Relaxed structures: MgZnSe2

The amount of P in MgZnSe2 was varied, by putting it in place of one Se atom (next to 3 Mg and 1 Zn) in cells of 28, 16 and 8 atoms. In each cell the atoms and the lattice relaxed.

P substituting for Se (next to 3 Mg and 1 Zn) in MgZnSe2 (R3m), 7.14% P, spin-polarized, relaxed in PBEsol (VASP):
{"group": "R3", "cell": {"a": 10.749, "c": 20.245}, "sites": [["Mg", "3a", 0, 0, 0.4293], ["Mg", "9b", 0.0457, 0.8147, 0.0966], ["Mg", "9b", 0.1436, 0.4272, 0.4286], ["P", "3a", 0, 0, 0.0469], ["Se", "3a", 0, 0, 0.5568], ["Se", "9b", 0.048, 0.8094, 0.224], ["Se", "9b", 0.0503, 0.8099, 0.7159], ["Se", "9b", 0.1434, 0.4297, 0.5557], ["Se", "9b", 0.1438, 0.4268, 0.0494], ["Zn", "3a", 0, 0, 0.9343], ["Zn", "9b", 0.0498, 0.8103, 0.5953], ["Zn", "9b", 0.1422, 0.4274, 0.9288]]}

P substituting for Se (next to 3 Mg and 1 Zn) in MgZnSe2 (R3m), 12.5% P, spin-polarized, relaxed in PBEsol (VASP):
{"group": "R3m", "cell": {"a": 8.087, "c": 20.339}, "sites": [["Mg", "3a", 0, 0, 0.9995], ["Mg", "9b", 0.0067, 0.5034, 0.9988], ["P", "3a", 0, 0, 0.3812], ["Se", "3a", 0, 0, 0.8726], ["Se", "9b", 0.0008, 0.5004, 0.38], ["Se", "9b", 0.1676, 0.3352, 0.2056], ["Zn", "3a", 0, 0, 0.4931], ["Zn", "9b", 0.1674, 0.3348, 0.8334]]}

P substituting for Se (next to 3 Mg and 1 Zn) in MgZnSe2 (R3m), 25% P, relaxed in PBEsol (VASP):
8
Lattice="3.9936 0 0 -1.9968 3.4585 0 -1.9968 -1.1528 13.7349" pbc="T T T"
Mg 0 0 0.032
Se 0 0 2.599
Zn 0 2.306 3.509
P 0 2.306 5.808
Mg -1.997 1.153 6.939
Se -1.997 1.153 9.506
Zn 0 0 10.344
Se 0 0 12.769
